Relaxed structures: InI

In InI, every In atom was replaced by Li or Tl. Each began in the structure of InI, and the atoms and the lattice relaxed within its symmetry.

InI (Cmcm), relaxed in r2SCAN (VASP):
{"group": "Cmcm", "cell": {"a": 4.878, "b": 12.874, "c": 4.812}, "sites": [["I", "4c", 0, 0.1467, 0.75], ["In", "4c", 0, 0.397, 0.75]]}

LiI (Cmcm), relaxed in r2SCAN (VASP) (doubtful):
{"group": "Cmcm", "cell": {"a": 4.103, "b": 14.654, "c": 4.119}, "sites": [["I", "4c", 0, 0.1377, 0.25], ["Li", "4c", 0, 0.3301, 0.25]]}

LiI (Cmcm), relaxed in PBEsol (VASP):
{"group": "Cmcm", "cell": {"a": 4.049, "b": 14.357, "c": 4.066}, "sites": [["I", "4c", 0, 0.1361, 0.25], ["Li", "4c", 0, 0.3309, 0.25]]}

TlI (Cmcm), unstable to distortion according to a learned potential, relaxed in r2SCAN (VASP):
{"group": "Cmcm", "cell": {"a": 4.668, "b": 13.093, "c": 5.255}, "sites": [["I", "4c", 0, 0.1358, 0.25], ["Tl", "4c", 0, 0.3913, 0.25]]}

TlI (Cmcm), unstable to distortion according to a learned potential, relaxed in PBEsol (VASP):
{"group": "Cmcm", "cell": {"a": 4.577, "b": 12.685, "c": 5.092}, "sites": [["I", "4c", 0, 0.1361, 0.25], ["Tl", "4c", 0, 0.3952, 0.25]]}

LiI (Cmcm), held on the lattice of InI, relaxed in r2SCAN (VASP):
{"group": "Cmcm", "cell": {"a": 4.878, "b": 12.875, "c": 4.812}, "sites": [["I", "4c", 0, 0.1355, 0.75], ["Li", "4c", 0, 0.3432, 0.75]]}

LiI (Cmcm), held on the lattice of InI, relaxed in PBEsol (VASP):
{"group": "Cmcm", "cell": {"a": 4.737, "b": 12.456, "c": 4.693}, "sites": [["I", "4c", 0, 0.1335, 0.75], ["Li", "4c", 0, 0.3481, 0.75]]}
